Computed properties of Sc3Sb2S (Immm)

This crystal was built from Sc3As2S (Immm) by replacing As by Sb.

The geometry is from r2SCAN (our DFT code, 500 eV cutoff) under symmetry constraints. Values from PBEsol (our DFT code), the machine-learned potential PET-OMAD-S and SOGGA11 (VASP) follow a separate relaxation.

Computing times, on virtual CPUs of a shared AMD EPYC server
Method | k-points | One run
r2SCAN (our DFT code) | 10×10×10 | 1.8 min on 1 CPU
PBEsol (our DFT code) | 10×10×10 | 65 s on 1 CPU
SOGGA11 (VASP) | 10×10×10 | not given
TPSS (VASP) | 10×10×10 | not given
HSE06 (our DFT code) | 8×8×8 | 2.7 min on 8 CPUs
PET-OMAD-S | n/a | under 1 s on 1 CPU
One run is the wall time to compute the 6-atom cell from scratch, at fixed geometry with those k-points, plus any analysis of its bands, orbitals and charges, which differs between methods.

The formation energy's elemental references include the S8 molecule. SOGGA11 is a GGA of the Minnesota family, which keeps the gradient expansion to second order and was otherwise fitted to molecules. The density of states is a broadened average over interpolated bands, and can be 20% or more from the value at the Fermi level itself.

Property | r2SCAN | PBEsol | PET-OMAD-S | SOGGA11
Formation energy (eV/atom) | −1.416 | −1.279 | −1.298 | −1.365
Volume per atom (Å³) | 22.84 | 21.94 | 21.95 | 23.38
Bulk modulus (GPa) | n/a | 80 | 79 | n/a
Density of states at E_F (states/eV per atom) | 0.36 | 0.37 | n/a | 0.38
Shear modulus (GPa) | n/a | 45 | 44 | n/a
Debye temperature from elasticity (K) | n/a | 349 | 343 | n/a
Highest phonon at Γ (cm⁻¹) | 269 | 289 | 287 | n/a

It has no band gap in r2SCAN, and the states at the Fermi level are mainly Sc d. It has none in HSE06 either.

At 0 K, r2SCAN finds no imaginary vibration at the zone centre.

data_Sc3Sb2S
_symmetry_space_group_name_H-M 'Immm'
_symmetry_Int_Tables_number 71
_cell_length_a 3.96
_cell_length_b 5.726
_cell_length_c 12.089
_cell_angle_alpha 90
_cell_angle_beta 90
_cell_angle_gamma 90
loop_
_atom_site_label
_atom_site_fract_x
_atom_site_fract_y
_atom_site_fract_z
S1 0 0.5 0
Sc1 0 0 0
Sc2 0 0 0.3503
Sb1 0.5 0 0.1721